Relaxed structures: Ga3Al3As5Sb

The amount of Si in Ga3Al3As5Sb was varied, by putting it in place of one Ga atom (site 2 of 3) in cells of 36 and 24 atoms. In each cell the atoms and the lattice relaxed.

Si substituting for Ga (site 2 of 3) in Ga3Al3As5Sb (P3m1), 11.1% Si, relaxed in PBE (GPAW):
{"group": "P31m", "cell": {"a": 7.158, "c": 20.149}, "sites": [["Al", "1a", 0, 0, 0.6609], ["Al", "2b", "1/3", "2/3", 0.6608], ["Al", "3c", 0, 0.3347, 0.335], ["Al", "3c", 0, 0.6713, 0.0087], ["As", "1a", 0, 0, 0.2927], ["As", "1a", 0, 0, 0.7847], ["As", "2b", "1/3", "2/3", 0.2972], ["As", "2b", "1/3", "2/3", 0.7841], ["As", "3c", 0, 0.3317, 0.4575], ["As", "3c", 0, 0.6665, 0.622], ["As", "3c", 0, 0.677, 0.1329], ["Ga", "2b", "1/3", "2/3", 0.1742], ["Ga", "3c", 0, 0.3341, 0.8239], ["Ga", "3c", 0, 0.6659, 0.4976], ["Sb", "3c", 0, 0.3366, 0.9578], ["Si", "1a", 0, 0, 0.1724]]}

Si substituting for Ga (site 2 of 3) in Ga3Al3As5Sb (P3m1), 16.7% Si, relaxed in PBE (GPAW):
24
Lattice="2.0734 0 3.5913 2.0734 0 -3.5913 0 39.9402 0" pbc="T T T"
Si 2.073 3.398 -1.197
As 2.073 5.803 -1.197
Al 2.073 13.118 -1.197
As 2.073 15.597 -1.197
Ga 2.073 23.394 -1.197
As 2.073 25.9 -1.197
Al 2.073 33.25 -1.197
As 2.073 35.741 -1.197
Al 0 0.297 0
As 0 2.804 0
Ga 0 9.839 0
As 0 12.337 0
Al 0 20.104 0
As 0 22.584 0
Ga 0 29.968 0
As 0 32.478 0
Al 2.073 6.564 1.197
As 2.073 9.035 1.197
Ga 2.073 16.408 1.197
Sb 2.073 19.079 1.197
Al 2.073 26.677 1.197
As 2.073 29.163 1.197
Ga 2.073 36.535 1.197
Sb 2.073 39.225 1.197
